Crystal record: Mn2Ni3Ag (P4/mmm)

Mn2Ni3Ag was modelled from Fe2Ni3Cu (P4/mmm) by replacing Cu by Ag, then replacing Fe by Mn.

How was it computed?
We optimised the atoms and lattice with plane-wave PBEsol in our DFT code, keeping the symmetry. For comparison we relaxed it with the machine-learned potential PET-OMat-S and MS1 (VASP).

Computing times, on virtual CPUs of a shared AMD EPYC server
Method | k-points | One run
PBEsol (our DFT code) | 16×16×4 | 76 s on 1 CPU
MS1 (VASP) | 16×16×4 | not given
PET-OMat-S | n/a | under 1 s on 1 CPU
PBEsol+DMFT (w2dynamics) | 16×16×6 | not given
One run is the wall time to compute the 6-atom cell from scratch, at fixed geometry with those k-points, plus any analysis of its bands, orbitals and charges, which differs between methods. DMFT's k-points and times are for primitive cells, which can have fewer atoms, and one run covers its bands and all the iterations of its loop.

The cell's proportions changed by 40% as it relaxed. The formation energy's elemental references include antiferromagnetic fcc Mn. MS1 is a meta-GGA “made simple”, with one fitted parameter. Bulk Mn2Ni3Ag was computed with parallel spins. At its relaxed geometry under PBEsol, the lower of two antiparallel starts ends about 15 meV per magnetic atom higher, and no other order was tried.

Where are the atoms?
data_Mn2Ni3Ag
_symmetry_space_group_name_H-M 'P4/mmm'
_symmetry_Int_Tables_number 123
_cell_length_a 2.91
_cell_length_b 2.91
_cell_length_c 8.68
_cell_angle_alpha 90
_cell_angle_beta 90
_cell_angle_gamma 90
loop_
_atom_site_label
_atom_site_fract_x
_atom_site_fract_y
_atom_site_fract_z
Mn1 0 0 0.1628
Ni1 0.5 0.5 0
Ni2 0.5 0.5 0.3075
Ag1 0 0 0.5

What is known of its stability?
At 0 K, PBEsol finds no imaginary vibration at the zone centre. In PBEsol it is unstable against its elements.

What does the calculation predict?
Property | PBEsol | PET-OMat-S | MS1
Formation energy (eV/atom) | 0.082 | 0.023 | −0.087
Spin moment per atom (μB) | 1.43 | n/a | 1.64
Volume per atom (Å³) | 12.25 | 12.83 | 12.67
Bulk modulus (GPa) | 170 | 141 | n/a

It has no band gap in PBEsol, and the states at the Fermi level are mainly Ni d and Mn d. r2SCAN in our DFT code has no result, as it relaxes the crystal to another structure. The hybrid HSE06 in our DFT code has no result, as it relaxes the parent to another structure. Dynamical mean-field theory (PBEsol+DMFT in w2dynamics; U = 6 eV and J = 0.76 eV on Mn d; U = 8.5 eV and J = 0.93 eV on Ni d) describes the paramagnet at 600 K. Such results depend on U and J. The paramagnet is a bad metal, in which d electrons of Mn scatter too strongly to form quasiparticles, so it has no mass enhancement. It has unscreened d moments of up to 3.5 μB.